Trigonal SbAlF6 from first principles

SbAlF6 was derived from IrAlF6 (R-3) by replacing Ir by Sb.

Method
Our DFT code relaxed the cell in r2SCAN, with our DFT code's soft PAW datasets, plane waves to 500 eV, Gaussian smearing of 0.1 eV. A copy was also relaxed with the hybrid HSE06 (our DFT code) and PBEsol (our DFT code).

Computing times, on virtual CPUs of a shared AMD EPYC server
Method | k-points | One run
r2SCAN (our DFT code) | 9×9×9 | 64 s on 1 CPU
r2SCAN (VASP) | 9×9×9 | not given
PBEsol (our DFT code) | 9×9×9 | 40 s on 1 CPU
SCAN+rVV10 (VASP) | 9×9×9 | not given
r2SCAN (our DFT code, second run) | 9×9×9 | 39 s on 1 CPU
HSE06 (our DFT code) | 9×9×9 | 36 s on 8 CPUs
HISS (our DFT code) | 9×9×9 | 37 s on 8 CPUs
HSE06 (VASP) | 8×8×8 | not given
RPA@r2SCAN (VASP) | n/a | not given
HSE06+BSE (VASP) | 9×9×9 | not given
One run is the wall time to compute the 8-atom cell from scratch, at fixed geometry with those k-points, plus any analysis of its bands, orbitals and charges, which differs between methods. HSE06 (VASP) takes its exact exchange from every second k-point along each axis. The time of a method with +BSE in its name includes its semilocal bands and screening, but not the run whose gap it borrows. The RPA's time for a cell covers about twenty starts of its program, on the primitive cell and several k-meshes, which count as one run.

Spin-orbit coupling is left out of the properties listed below, though the crystal holds Sb.

Properties
Property | r2SCAN | HSE06 | PBEsol
Band gap (eV) | 5.12 | 6.02 | 4.63
Formation energy (eV/atom) | −3.068 | −2.961 | −2.872
Volume per atom (Å³) | 13.53 | 15.05 | 14.25
Bulk modulus (GPa) | n/a | 15 | 15
Harmonic-mean electron mass (m_e) | 0.982 | n/a | 0.975
Shear modulus (GPa) | n/a | 22 | 22

In r2SCAN the gap is direct; the valence edge is mainly F p and Sb s. Local-orbital vdW-DF2 in the program SIESTA disagrees on the bulk modulus, giving 47 GPa. Excitons were added by the Bethe-Salpeter equation (HSE06+BSE, in VASP), on r2SCAN bands moved rigidly to the gap of HSE06. In tests, such excitons' binding energies lay 10 to 90% above those of published calculations. The ions are held still. In a polar crystal their screening weakens the real binding, at times severalfold if it is well under 1 eV. The equation's k-mesh and limited bands can put its refractive index 5% off, or 10% near the absorption edge. HSE06's gap is often 1 to 3 eV too narrow in a wide-gap crystal, and about 1 eV in a thin film, which puts the excitons too low by as much, and an index up to 15% too high. In HSE06+BSE, the lowest direct exciton's binding energy is 1.21 eV, the lowest bright exciton's energy is 4.84 eV and the mean refractive index at 589 nm is 1.69. The binding energy counts from the smallest direct gap, and that exciton is bright.

Stability
At 0 K, r2SCAN finds no imaginary vibration at the zone centre, though the machine-learned potential PET-OMat-S finds it unstable, with imaginary vibration in a supercell of 64 atoms (down to 44i cm⁻¹). The RPA's numerical error is about 5 meV per atom in a crystal with a clear gap and 15 in one without, or at times three times that, so it doesn't resolve smaller differences. In RPA@r2SCAN (VASP), at the r2SCAN geometry, this crystal's formation energy from the elements is −2.984 eV/atom.

Structure
data_SbAlF6
_symmetry_space_group_name_H-M 'R-3'
_symmetry_Int_Tables_number 148
_cell_length_a 5.178
_cell_length_b 5.178
_cell_length_c 13.991
_cell_angle_alpha 90
_cell_angle_beta 90
_cell_angle_gamma 120
loop_
_atom_site_label
_atom_site_fract_x
_atom_site_fract_y
_atom_site_fract_z
F1 0.0171 0.2933 0.075
Al1 0 0 0
Sb1 0 0 0.5

Al has 6 F at 1.81 Å; Sb has 6 F at 2.21 Å.